Relaxed structures: Pd

In pure Pd, one Pd atom in 27 was replaced by Li, Ge or Sb. All runs used one cell of 27 atoms, in which the atoms and the lattice relaxed.

Li substituting for Pd in Pd (Fm-3m), 1 in 27, relaxed in r2SCAN (our DFT code):
{"group": "Fm-3m", "cell": {"a": 11.693}, "sites": [["Li", "4a", 0, 0, 0], ["Pd", "24e", 0, 0, 0.333], ["Pd", "32f", 0.1666, 0.1666, 0.3334], ["Pd", "48h", 0, 0.1649, 0.1649]]}

Li substituting for Pd in Pd (Fm-3m), 1 in 27, relaxed in PBEsol (our DFT code):
{"group": "Fm-3m", "cell": {"a": 11.598}, "sites": [["Li", "4a", 0, 0, 0], ["Pd", "24e", 0, 0, 0.3329], ["Pd", "32f", 0.1666, 0.1666, 0.3334], ["Pd", "48h", 0, 0.1651, 0.1651]]}

Ge substituting for Pd in Pd (Fm-3m), 1 in 27, relaxed in r2SCAN (our DFT code):
{"group": "Fm-3m", "cell": {"a": 11.711}, "sites": [["Ge", "4a", 0, 0, 0], ["Pd", "24e", 0, 0, 0.3338], ["Pd", "32f", 0.1667, 0.1667, 0.3333], ["Pd", "48h", 0, 0.1651, 0.1651]]}

Ge substituting for Pd in Pd (Fm-3m), 1 in 27, relaxed in PBEsol (our DFT code):
{"group": "Fm-3m", "cell": {"a": 11.616}, "sites": [["Ge", "4a", 0, 0, 0], ["Pd", "24e", 0, 0, 0.3337], ["Pd", "32f", 0.1667, 0.1667, 0.3333], ["Pd", "48h", 0, 0.1653, 0.1653]]}

Sb substituting for Pd in Pd (Fm-3m), 1 in 27, relaxed in r2SCAN (our DFT code):
{"group": "Fm-3m", "cell": {"a": 11.763}, "sites": [["Pd", "24e", 0, 0, 0.334], ["Pd", "32f", 0.1667, 0.1667, 0.3333], ["Pd", "48h", 0, 0.1669, 0.1669], ["Sb", "4a", 0, 0, 0]]}

Sb substituting for Pd in Pd (Fm-3m), 1 in 27, relaxed in PBEsol (our DFT code):
{"group": "Fm-3m", "cell": {"a": 11.666}, "sites": [["Pd", "24e", 0, 0, 0.3339], ["Pd", "32f", 0.1668, 0.1668, 0.3332], ["Pd", "48h", 0, 0.1671, 0.1671], ["Sb", "4a", 0, 0, 0]]}

Sb substituting for Pd in Pd (Fm-3m), 1 in 27, relaxed in LDA (VASP):
{"group": "Fm-3m", "cell": {"a": 11.571}, "sites": [["Pd", "24e", 0, 0, 0.3339], ["Pd", "32f", 0.1668, 0.1668, 0.3332], ["Pd", "48h", 0, 0.1672, 0.1672], ["Sb", "4a", 0, 0, 0]]}
